Trigonal LaPdAu2 from first principles

LaPdAu2 was modelled from LaNiCu2 (R3m) by replacing Ni by Pd, then replacing Cu by Au.

How was it computed?
Structure relaxed by r2SCAN in our DFT code. Relaxed separately: the hybrid HSE06 (our DFT code), PBEsol (our DFT code) and the machine-learned potential SevenNet-l3i5.

Computing times, on virtual CPUs of a shared AMD EPYC server
Method | k-points | One run
r2SCAN (our DFT code) | 11×11×11 | 84 s on 1 CPU
PBEsol (our DFT code) | 11×11×11 | 48 s on 1 CPU
MN12-L (VASP) | 11×11×11 | not given
r2SCAN+D3(BJ)-ATM (our DFT code) | 11×11×11 | 61 s on 1 CPU
HSE06 (our DFT code) | 9×9×9 | 64 s on 8 CPUs
SevenNet-l3i5 | n/a | under 1 s on 1 CPU
One run is the wall time to compute the 4-atom cell from scratch, at fixed geometry with those k-points, plus any analysis of its bands, orbitals and charges, which differs between methods.

The Fermi velocity is from interpolated bands, which at times puts it 10 to 20% too low. HSE06 tends to make a metal's bands too wide and its moments too large, so a GGA is often nearer to measurement. The density of states is a broadened average over interpolated bands, and can be 20% or more from the value at the Fermi level itself.

Where are the atoms?
The crystal is trigonal (R3m). Its primitive cell in POSCAR format:
LaPdAu2
1.0
-4.667 0 0
2.3335 -4.0418 0
2.3335 1.3473 4.7216
Pd Au La
1 2 1
Direct
0.5874 0.7937 0.381
0.9513 0.4757 0.427
0.4415 0.2207 0.6622
0.0048 0.0024 0.0073

What does the calculation predict?
Property | Method and value
Formation energy (eV/atom) | r2SCAN gives −0.725, HSE06 gives −0.735, PBEsol gives −0.632, SevenNet-l3i5 gives −0.704
Volume per atom (Å³) | r2SCAN gives 22.27, HSE06 gives 22.30, PBEsol gives 21.45, SevenNet-l3i5 gives 22.79
Bulk modulus (GPa) | SevenNet-l3i5 gives 80
Density of states at E_F (states/eV per atom) | r2SCAN gives 0.39, HSE06 gives 0.38, PBEsol gives 0.45
Highest phonon at Γ (cm⁻¹) | r2SCAN gives 162, HSE06 gives 155, PBEsol gives 169, SevenNet-l3i5 gives 133
Mean Fermi velocity (10⁵ m/s) | r2SCAN gives 5.4, HSE06 gives 6.1, PBEsol gives 5.0

It has no band gap in r2SCAN. It has none in HSE06 either.

What is known of its stability?
At 0 K, r2SCAN finds no imaginary vibration at the zone centre.